Relaxed structures: BaPbO3

One point defect at a time was put into BaPbO3: Pb-on-Ba antisite; Cu interstitial; Xe interstitial. The perfect cell has 30 atoms. Its lattice was held, and the atoms relaxed.

A neutral Pb-on-Ba antisite in BaPbO3 (Imma), 30-atom cell, relaxed in r2SCAN:
{"group": "Imm2", "cell": {"a": 8.537, "b": 18.138, "c": 6.118}, "sites": [["Ba", "2a", 0, 0, 0.2378], ["Ba", "4d", 0, 0.1721, 0.757], ["Ba", "4d", 0, 0.3366, 0.2512], ["O", "2a", 0, 0, 0.6742], ["O", "2b", 0, 0.5, 0.3244], ["O", "4d", 0, 0.1607, 0.3183], ["O", "4d", 0, 0.3262, 0.6859], ["O", "8e", 0.1984, 0.4224, 0.9823], ["O", "8e", 0.2106, 0.0882, 0.9828], ["O", "8e", 0.2169, 0.2559, 0.0212], ["Pb", "2b", 0, 0.5, 0.7871], ["Pb", "4c", 0.2499, 0, 0.7517], ["Pb", "8e", 0.2492, 0.3342, 0.7508]]}

A neutral Pb-on-Ba antisite in BaPbO3 (Imma), 30-atom cell, relaxed in PBEsol:
{"group": "Imm2", "cell": {"a": 8.513, "b": 18.066, "c": 6.111}, "sites": [["Ba", "2a", 0, 0, 0.7655], ["Ba", "4d", 0, 0.1731, 0.2412], ["Ba", "4d", 0, 0.3379, 0.7501], ["O", "2a", 0, 0, 0.3346], ["O", "2b", 0, 0.5, 0.6648], ["O", "4d", 0, 0.159, 0.6732], ["O", "4d", 0, 0.3248, 0.3219], ["O", "8e", 0.1931, 0.4228, 0.0191], ["O", "8e", 0.2058, 0.0886, 0.0187], ["O", "8e", 0.2116, 0.2571, 0.9748], ["Pb", "2b", 0, 0.5, 0.217], ["Pb", "4c", 0.2491, 0, 0.2494], ["Pb", "8e", 0.2496, 0.3341, 0.2491]]}

A neutral Cu interstitial in BaPbO3 (Imma), 30-atom cell, relaxed in r2SCAN:
31
Lattice="-4.3575 0 -4.2944 0 8.5374 0 4.187 4.2687 -8.6064" pbc="T T T"
O -0.221 6.407 -12.658
Ba -0.215 4.251 -10.747
Ba -0.287 8.458 -10.735
O 1.516 10.335 -10.724
O -0.099 6.36 -9.03
O 2.001 4.241 -8.942
Pb 2.041 10.658 -8.679
Pb 1.993 6.386 -8.607
O -0.149 10.697 -8.455
O 1.995 8.534 -8.279
O -2.264 4.274 -8.206
Pb -2.014 6.406 -8.228
Ba -0.146 3.935 -6.5
O 1.821 6.002 -6.52
Ba -0.07 8.924 -6.496
O 2.143 10.853 -6.469
O -2.364 1.916 -6.405
O -1.397 6.594 -6.209
Cu 0.435 6.409 -5.377
O -2.226 4.277 -4.603
O -0.086 2.131 -4.432
O 2.091 8.511 -4.416
Pb 2.061 2.137 -4.288
Pb -2.276 2.143 -4.236
Pb -2.304 6.387 -4.171
O -2.292 8.53 -3.985
O -0.172 6.44 -3.626
O -1.957 2.384 -2.125
Ba -0.045 4.205 -2.104
Ba -0.11 8.663 -2.124
O -0.016 6.414 -0.436

A neutral Cu interstitial in BaPbO3 (Imma), 30-atom cell, relaxed in PBEsol:
31
Lattice="-4.3528 0 -4.2898 0 8.5132 0 4.164 4.2566 -8.5784" pbc="T T T"
O -0.249 6.37 -12.585
Ba -0.239 4.244 -10.716
Ba -0.318 8.427 -10.705
O 1.549 10.183 -10.691
O -0.126 6.351 -9.058
O 1.951 4.23 -9.015
Pb 2.029 10.631 -8.655
Pb 1.962 6.367 -8.581
O -0.159 10.661 -8.437
Pb -2.019 6.4 -8.187
O 1.983 8.506 -8.171
O -2.266 4.27 -8.119
Ba -0.173 3.914 -6.477
O 1.797 5.875 -6.511
Ba -0.061 8.927 -6.459
O 2.127 10.865 -6.452
O -2.368 1.852 -6.388
O -1.366 6.627 -6.183
Cu 0.444 6.39 -5.385
O -2.247 4.272 -4.672
O 2.037 8.479 -4.481
O -0.1 2.148 -4.424
Pb 2.048 2.135 -4.269
Pb -2.288 2.143 -4.22
Pb -2.3 6.372 -4.156
O -2.279 8.508 -3.881
O -0.149 6.429 -3.625
O -1.925 2.431 -2.116
Ba -0.046 4.22 -2.101
Ba -0.135 8.653 -2.132
O -0.008 6.431 -0.461

A neutral Xe interstitial in BaPbO3 (Imma), 30-atom cell, relaxed in r2SCAN:
31
Lattice="-4.3575 0 -4.2944 0 8.5374 0 4.187 4.2687 -8.6064" pbc="T T T"
Ba 0.187 4.231 -10.808
Ba -0.007 8.851 -10.723
O 1.876 6.629 -10.566
O 2.038 4.319 -8.797
O -1.641 4.276 -8.606
O -2.108 8.735 -8.584
O 0.205 10.583 -8.639
Pb 2.338 10.689 -8.646
Pb -2.023 2.226 -8.474
Pb 2.53 6.376 -8.515
O 2.437 8.521 -8.312
Xe -0.235 6.843 -8.179
Ba 0.251 4.004 -6.715
O -2.593 6.228 -6.522
O 2.36 6.176 -6.38
O 2.288 10.865 -6.44
O -1.78 2.357 -6.316
Ba 0.249 9.147 -6.145
O -4.05 1.825 -4.49
O -0.079 7.379 -4.514
O -0.268 4.801 -4.427
Pb 1.435 6.004 -4.38
Pb -1.962 6.293 -4.378
O -2.752 4.244 -4.163
O -2.152 8.623 -4.246
Pb -1.977 2.255 -4.136
O -4.122 6.636 -4.073
O 0.146 2.102 -3.889
O -1.794 6.284 -2.166
Ba 0.277 8.49 -2.101
Ba 0.058 4.115 -1.927

A neutral Xe interstitial in BaPbO3 (Imma), 30-atom cell, relaxed in PBEsol:
31
Lattice="-4.3528 0 -4.2898 0 8.5132 0 4.164 4.2566 -8.5784" pbc="T T T"
O 0.057 10.911 -12.625
Ba 0.164 4.24 -10.786
Ba -0.032 8.847 -10.679
O 1.789 6.664 -10.532
O 1.996 4.299 -8.835
O -1.596 4.282 -8.591
O -2.139 8.696 -8.573
O 0.186 10.529 -8.593
Pb 2.324 10.654 -8.622
Pb 2.509 6.357 -8.506
Pb -2.031 2.228 -8.437
O 2.441 8.503 -8.243
Xe -0.255 6.877 -8.128
Ba 0.263 4.02 -6.741
O -2.631 6.198 -6.516
O 2.384 6.115 -6.372
O 2.276 10.862 -6.406
O -1.732 2.388 -6.291
Ba 0.254 9.158 -6.103
O -4.043 1.764 -4.536
O -0.102 7.351 -4.53
O -0.274 4.744 -4.431
Pb 1.428 5.974 -4.384
Pb -1.968 6.251 -4.381
O -2.802 4.232 -4.161
O -2.119 8.606 -4.224
Pb -1.981 2.264 -4.122
O 0.142 2.07 -3.805
O -1.771 6.22 -2.168
Ba 0.259 8.423 -2.109
Ba 0.043 4.098 -1.926
